Relaxed structures: ZrTiGe2O8

In ZrTiGe2O8, every Ge atom was replaced by Si or Hf. Each began in the structure of ZrTiGe2O8, and the atoms and the lattice relaxed within its symmetry.

ZrTiHf2O8 (Immm), held on the lattice of ZrTiGe2O8, relaxed in r2SCAN (VASP):
{"group": "Immm", "cell": {"a": 5.967, "b": 6.45, "c": 6.578}, "sites": [["Hf", "4e", 0.2488, 0, 0], ["O", "4i", 0, 0, 0.2064], ["O", "4j", 0, 0.5, 0.3016], ["O", "8n", 0.2344, 0.1943, 0.5], ["Ti", "2c", 0, 0, 0.5], ["Zr", "2d", 0, 0.5, 0]]}

ZrTiHf2O8 (Immm), held on the lattice of ZrTiGe2O8, relaxed in PBEsol (VASP):
{"group": "Immm", "cell": {"a": 5.952, "b": 6.461, "c": 6.577}, "sites": [["Hf", "4e", 0.2485, 0, 0], ["O", "4i", 0, 0, 0.207], ["O", "4j", 0, 0.5, 0.3013], ["O", "8n", 0.2343, 0.1942, 0.5], ["Ti", "2c", 0, 0, 0.5], ["Zr", "2d", 0, 0.5, 0]]}

ZrTiHf2O8 (Immm), held on the lattice of ZrTiGe2O8, relaxed in LDA (Quantum ESPRESSO):
{"group": "Immm", "cell": {"a": 5.909, "b": 6.407, "c": 6.519}, "sites": [["Hf", "4e", 0.2483, 0, 0], ["O", "4i", 0, 0, 0.2081], ["O", "4j", 0, 0.5, 0.3009], ["O", "8n", 0.2343, 0.1939, 0.5], ["Ti", "2c", 0, 0, 0.5], ["Zr", "2d", 0, 0.5, 0]]}
